Relaxed structures: Ga4P3Sb

In Ga4P3Sb, every Ga atom was replaced by Al or In. Each began in the structure of Ga4P3Sb, and the atoms and the lattice relaxed within its symmetry.

Ga4P3Sb (Cm), relaxed in PBEsol (our DFT code):
{"group": "Cm", "cell": {"a": 13.135, "b": 3.961, "c": 6.869, "beta": 100.0}, "sites": [["Ga", "2a", 0.246, 0.5, 0.2504], ["Ga", "2a", 0.2652, 0, 0.7551], ["Ga", "2a", 0.4911, 0, 0.4737], ["Ga", "2a", 0.4973, 0.5, 0.0198], ["P", "2a", 0.0619, 0.5, 0.186], ["P", "2a", 0.3095, 0, 0.4303], ["P", "2a", 0.3154, 0.5, 0.9467], ["Sb", "2a", 0.0637, 0, 0.6879]]}

Ga4P3Sb (Cm), relaxed in PBE (SIESTA):
{"group": "Cm", "cell": {"a": 13.387, "b": 4.039, "c": 7.004, "beta": 100.01}, "sites": [["Ga", "2a", 0.2461, 0.5, 0.2506], ["Ga", "2a", 0.2648, 0, 0.7548], ["Ga", "2a", 0.4915, 0, 0.4743], ["Ga", "2a", 0.4972, 0.5, 0.0194], ["P", "2a", 0.0617, 0.5, 0.1862], ["P", "2a", 0.3097, 0, 0.4303], ["P", "2a", 0.3154, 0.5, 0.9465], ["Sb", "2a", 0.0635, 0, 0.6879]]}

Al4P3Sb (Cm), relaxed in PBEsol (our DFT code):
{"group": "Cm", "cell": {"a": 13.212, "b": 3.984, "c": 6.905, "beta": 100.03}, "sites": [["Al", "2a", 0.2463, 0.5, 0.2502], ["Al", "2a", 0.266, 0, 0.7554], ["Al", "2a", 0.4907, 0, 0.4727], ["Al", "2a", 0.4969, 0.5, 0.0211], ["P", "2a", 0.0624, 0.5, 0.1852], ["P", "2a", 0.3085, 0, 0.4293], ["P", "2a", 0.315, 0.5, 0.9471], ["Sb", "2a", 0.0642, 0, 0.6891]]}

Al4P3Sb (Cm), relaxed in PBE (SIESTA):
{"group": "Cm", "cell": {"a": 13.361, "b": 4.029, "c": 6.984, "beta": 100.03}, "sites": [["Al", "2a", 0.2463, 0.5, 0.25], ["Al", "2a", 0.2657, 0, 0.7551], ["Al", "2a", 0.4908, 0, 0.473], ["Al", "2a", 0.4969, 0.5, 0.0211], ["P", "2a", 0.0623, 0.5, 0.1855], ["P", "2a", 0.3088, 0, 0.4293], ["P", "2a", 0.3151, 0.5, 0.9468], ["Sb", "2a", 0.064, 0, 0.6891]]}

In4P3Sb (Cm), relaxed in r2SCAN (our DFT code):
{"group": "Cm", "cell": {"a": 14.227, "b": 4.288, "c": 7.434, "beta": 100.03}, "sites": [["In", "2a", 0.2462, 0.5, 0.2502], ["In", "2a", 0.2642, 0, 0.7547], ["In", "2a", 0.4917, 0, 0.4765], ["In", "2a", 0.4974, 0.5, 0.0178], ["P", "2a", 0.062, 0.5, 0.1857], ["P", "2a", 0.3091, 0, 0.4303], ["P", "2a", 0.3149, 0.5, 0.9462], ["Sb", "2a", 0.0643, 0, 0.6886]]}

In4P3Sb (Cm), relaxed in PBE (SIESTA):
{"group": "Cm", "cell": {"a": 14.418, "b": 4.345, "c": 7.538, "beta": 100.01}, "sites": [["In", "2a", 0.2464, 0.5, 0.2503], ["In", "2a", 0.2641, 0, 0.7545], ["In", "2a", 0.4919, 0, 0.4767], ["In", "2a", 0.4973, 0.5, 0.0175], ["P", "2a", 0.062, 0.5, 0.1857], ["P", "2a", 0.3094, 0, 0.4305], ["P", "2a", 0.3148, 0.5, 0.946], ["Sb", "2a", 0.0643, 0, 0.6888]]}

Al4P3Sb (Cm), held on the lattice of Ga4P3Sb, relaxed in PBEsol (our DFT code):
{"group": "Cm", "cell": {"a": 13.135, "b": 3.961, "c": 6.869, "beta": 100.0}, "sites": [["Al", "2a", 0.2462, 0.5, 0.2502], ["Al", "2a", 0.2663, 0, 0.7555], ["Al", "2a", 0.4906, 0, 0.4724], ["Al", "2a", 0.4968, 0.5, 0.0212], ["P", "2a", 0.0625, 0.5, 0.1849], ["P", "2a", 0.3083, 0, 0.4293], ["P", "2a", 0.3148, 0.5, 0.9472], ["Sb", "2a", 0.0644, 0, 0.6893]]}

Al4P3Sb (Cm), held on the lattice of Ga4P3Sb, relaxed in r2SCAN (our DFT code):
{"group": "Cm", "cell": {"a": 13.174, "b": 3.972, "c": 6.89, "beta": 100.0}, "sites": [["Al", "2a", 0.2463, 0.5, 0.25], ["Al", "2a", 0.2658, 0, 0.7553], ["Al", "2a", 0.4907, 0, 0.4729], ["Al", "2a", 0.497, 0.5, 0.0209], ["P", "2a", 0.0624, 0.5, 0.1854], ["P", "2a", 0.3086, 0, 0.4295], ["P", "2a", 0.3151, 0.5, 0.9468], ["Sb", "2a", 0.0642, 0, 0.6891]]}

Al4P3Sb (Cm), held on the lattice of Ga4P3Sb, relaxed in PBE (SIESTA):
{"group": "Cm", "cell": {"a": 13.387, "b": 4.039, "c": 7.003, "beta": 100.01}, "sites": [["Al", "2a", 0.2464, 0.5, 0.2501], ["Al", "2a", 0.2656, 0, 0.7551], ["Al", "2a", 0.4909, 0, 0.4731], ["Al", "2a", 0.4969, 0.5, 0.021], ["P", "2a", 0.0622, 0.5, 0.1856], ["P", "2a", 0.3089, 0, 0.4294], ["P", "2a", 0.3152, 0.5, 0.9468], ["Sb", "2a", 0.0639, 0, 0.6889]]}
